Relaxed structures: Rb2SeCl6

One point defect at a time was put into Rb2SeCl6: Cl-on-Se antisite; Rb vacancy; Rb interstitial. The perfect cell has 36 atoms. Its lattice was held, and the atoms relaxed.

Rb2SeCl6 (Fm-3m), relaxed in r2SCAN:
{"group": "Fm-3m", "cell": {"a": 10.079}, "sites": [["Cl", "24e", 0, 0, 0.2399], ["Rb", "8c", 0.25, 0.25, 0.25], ["Se", "4a", 0, 0, 0]]}

Rb2SeCl6 (Fm-3m), relaxed in r2SCAN+rVV10:
{"group": "Fm-3m", "cell": {"a": 9.921}, "sites": [["Cl", "24e", 0, 0, 0.2432], ["Rb", "8c", 0.25, 0.25, 0.25], ["Se", "4a", 0, 0, 0]]}

A neutral Cl-on-Se antisite in Rb2SeCl6 (Fm-3m), 36-atom cell, spin-polarized, relaxed in r2SCAN:
{"group": "P4/mmm", "cell": {"a": 10.079, "c": 10.079}, "sites": [["Cl", "1a", 0, 0, 0], ["Cl", "2g", 0, 0, 0.2791], ["Cl", "2h", 0.5, 0.5, 0.2396], ["Cl", "4i", 0, 0.5, 0.2591], ["Cl", "4l", 0, 0.2288, 0], ["Cl", "4m", 0, 0.2618, 0.5], ["Cl", "4n", 0.2595, 0.5, 0], ["Cl", "4o", 0.2399, 0.5, 0.5], ["Rb", "8r", 0.2467, 0.2467, 0.2547], ["Se", "1c", 0.5, 0.5, 0], ["Se", "2e", 0, 0.5, 0.5]]}

A neutral Cl-on-Se antisite in Rb2SeCl6 (Fm-3m), 36-atom cell, spin-polarized, relaxed in PBEsol:
{"group": "P4/mmm", "cell": {"a": 9.981, "c": 9.981}, "sites": [["Cl", "1a", 0, 0, 0], ["Cl", "2g", 0, 0, 0.2776], ["Cl", "2h", 0.5, 0.5, 0.2405], ["Cl", "4i", 0, 0.5, 0.2582], ["Cl", "4l", 0, 0.2288, 0], ["Cl", "4m", 0, 0.2604, 0.5], ["Cl", "4n", 0.2586, 0.5, 0], ["Cl", "4o", 0.2408, 0.5, 0.5], ["Rb", "8r", 0.2462, 0.2462, 0.2551], ["Se", "1c", 0.5, 0.5, 0], ["Se", "2e", 0, 0.5, 0.5]]}

A neutral Cl-on-Se antisite in Rb2SeCl6 (Fm-3m), 36-atom cell, spin-polarized, relaxed in r2SCAN+rVV10:
{"group": "P4/mmm", "cell": {"a": 9.921, "c": 9.921}, "sites": [["Cl", "1a", 0, 0, 0], ["Cl", "2g", 0, 0, 0.2796], ["Cl", "2h", 0.5, 0.5, 0.2429], ["Cl", "4i", 0, 0.5, 0.2556], ["Cl", "4l", 0, 0.2322, 0], ["Cl", "4m", 0, 0.2587, 0.5], ["Cl", "4n", 0.2561, 0.5, 0], ["Cl", "4o", 0.2432, 0.5, 0.5], ["Rb", "8r", 0.2469, 0.2469, 0.2541], ["Se", "1c", 0.5, 0.5, 0], ["Se", "2e", 0, 0.5, 0.5]]}

A neutral Rb vacancy in Rb2SeCl6 (Fm-3m), 36-atom cell, spin-polarized, relaxed in r2SCAN:
{"group": "P-43m", "cell": {"a": 10.079}, "sites": [["Cl", "12i", 0.0091, 0.2495, 0.7505], ["Cl", "12i", 0.2481, 0.2481, 0.5143], ["Rb", "1a", 0, 0, 0], ["Rb", "3c", 0, 0.5, 0.5], ["Rb", "3d", 0, 0, 0.5], ["Se", "4e", 0.2511, 0.2511, 0.7489]]}

A neutral Rb vacancy in Rb2SeCl6 (Fm-3m), 36-atom cell, spin-polarized, relaxed in PBEsol:
{"group": "P-43m", "cell": {"a": 9.981}, "sites": [["Cl", "12i", 0.008, 0.2489, 0.7511], ["Cl", "12i", 0.2472, 0.2472, 0.5134], ["Rb", "1a", 0, 0, 0], ["Rb", "3c", 0, 0.5, 0.5], ["Rb", "3d", 0, 0, 0.5], ["Se", "4e", 0.2503, 0.2503, 0.7497]]}

A neutral Rb vacancy in Rb2SeCl6 (Fm-3m), 36-atom cell, spin-polarized, relaxed in r2SCAN+rVV10:
{"group": "P-43m", "cell": {"a": 9.921}, "sites": [["Cl", "12i", 0.0065, 0.2502, 0.7498], ["Cl", "12i", 0.2491, 0.2491, 0.5101], ["Rb", "1a", 0, 0, 0], ["Rb", "3c", 0, 0.5, 0.5], ["Rb", "3d", 0, 0, 0.5], ["Se", "4e", 0.2521, 0.2521, 0.7479]]}

A neutral Rb interstitial in Rb2SeCl6 (Fm-3m), 36-atom cell, spin-polarized, relaxed in r2SCAN:
37
Lattice="0 -10.0787 0 -10.0787 0 0 0 0 -10.0787" pbc="T T T"
Se -4.982 -5.104 -10.076
Cl -0.015 -2.439 -10.009
Cl -5.018 -2.684 -9.942
Cl -7.415 -5.073 -9.775
Rb -7.603 -7.858 -7.907
Rb -2.574 -2.266 -7.873
Rb -2.358 -7.746 -7.817
Rb -7.509 -2.155 -7.841
Cl -4.582 -5.246 -7.725
Cl -10.072 -0.001 -7.653
Cl -4.991 -9.786 -7.41
Cl -0.3 -4.881 -7.446
Cl -4.969 -2.437 -5.432
Rb -6.335 -5.228 -5.257
Cl -9.002 -6.978 -5.108
Cl -7.421 -0.021 -5.067
Cl -2.604 -10.025 -5.012
Cl -2.301 -6.121 -4.997
Se -0.322 -4.861 -5.037
Cl -8.542 -3.234 -5.043
Cl -1.603 -2.96 -4.983
Se -5.023 -0.066 -5.022
Cl -5.01 -7.804 -4.553
Cl -5.071 -0.395 -2.661
Cl -0.132 -4.945 -2.626
Cl -5.206 -4.899 -2.401
Cl -10.073 -0.114 -2.419
Rb -7.583 -7.871 -2.297
Rb -2.456 -7.866 -2.314
Rb -7.617 -2.46 -2.086
Rb -2.568 -2.401 -2.088
Cl -2.612 -5.127 -0.238
Cl -10.048 -7.683 -0.064
Cl -5.033 -7.47 -0.138
Cl -2.847 -10.046 0.001
Cl -7.19 -0.013 -0.048
Se -0.002 -0.038 -0.012

A neutral Rb interstitial in Rb2SeCl6 (Fm-3m), 36-atom cell, spin-polarized, relaxed in PBEsol:
37
Lattice="0 -9.9806 0 -9.9806 0 0 0 0 -9.9806" pbc="T T T"
Cl -2.825 -9.951 -9.977
Se -4.937 -5.046 -9.968
Cl -0.014 -2.425 -9.901
Cl -4.969 -2.639 -9.843
Cl -7.344 -5.01 -9.643
Rb -7.538 -7.786 -7.847
Rb -2.333 -7.659 -7.763
Rb -2.539 -2.244 -7.798
Rb -7.439 -2.114 -7.761
Cl -9.979 -9.967 -7.573
Cl -4.503 -5.183 -7.635
Cl -0.295 -4.841 -7.384
Cl -4.937 -9.657 -7.35
Cl -4.931 -2.406 -5.43
Rb -6.259 -5.168 -5.206
Cl -8.884 -6.897 -5.064
Cl -2.579 -9.946 -4.959
Se -0.309 -4.827 -4.99
Cl -8.459 -3.193 -4.996
Se -4.977 -0.061 -4.978
Cl -7.368 -0.002 -5.032
Cl -2.272 -6.107 -4.949
Cl -1.614 -2.932 -4.931
Cl -4.946 -7.716 -4.463
Cl -0.123 -4.908 -2.593
Cl -5.038 -0.424 -2.628
Cl -5.18 -4.842 -2.373
Cl -9.976 -0.116 -2.405
Rb -7.501 -7.82 -2.283
Rb -2.438 -7.8 -2.279
Rb -7.562 -2.451 -2.056
Rb -2.535 -2.377 -2.057
Cl -2.575 -5.08 -0.255
Cl -9.945 -7.599 -0.077
Cl -4.996 -7.411 -0.127
Cl -7.122 -0.02 -0.054
Se -0.002 -0.034 -0.012

A neutral Rb interstitial in Rb2SeCl6 (Fm-3m), 36-atom cell, spin-polarized, relaxed in r2SCAN+rVV10:
37
Lattice="0 -9.9207 0 -9.9207 0 0 0 0 -9.9207" pbc="T T T"
Cl 0.001 -2.443 -9.874
Cl -4.956 -2.625 -9.823
Cl -7.343 -5.037 -9.715
Rb -2.551 -2.287 -7.776
Rb -7.457 -7.738 -7.733
Rb -7.377 -2.187 -7.737
Rb -2.317 -7.629 -7.626
Cl -4.589 -5.161 -7.575
Cl -9.903 -0.047 -7.492
Cl -0.25 -4.785 -7.354
Cl -4.906 -9.752 -7.337
Rb -6.399 -5.208 -5.178
Cl -4.87 -2.48 -5.22
Cl -9.043 -6.98 -5.005
Cl -7.312 -0.02 -4.974
Cl -2.506 -9.829 -4.95
Cl -2.387 -5.854 -4.914
Se -0.343 -4.729 -4.949
Cl -8.4 -3.103 -4.943
Cl -1.516 -2.777 -4.919
Se -4.927 -0.09 -4.944
Cl -4.909 -7.665 -4.608
Cl -4.958 -0.285 -2.573
Cl -0.126 -4.836 -2.547
Cl -5.046 -4.874 -2.422
Cl -9.895 -0.11 -2.413
Rb -7.454 -7.706 -2.261
Rb -2.374 -7.703 -2.312
Rb -7.439 -2.403 -2.065
Rb -2.546 -2.377 -2.068
Cl -2.532 -5.05 -0.171
Cl -4.922 -7.4 -0.126
Cl -7.052 -9.918 -0.035
Cl -2.8 -9.882 -0.002
Cl -9.884 -7.537 -0.03
Se -4.904 -5.051 -0.016
Se -9.91 -0.05 -0.004
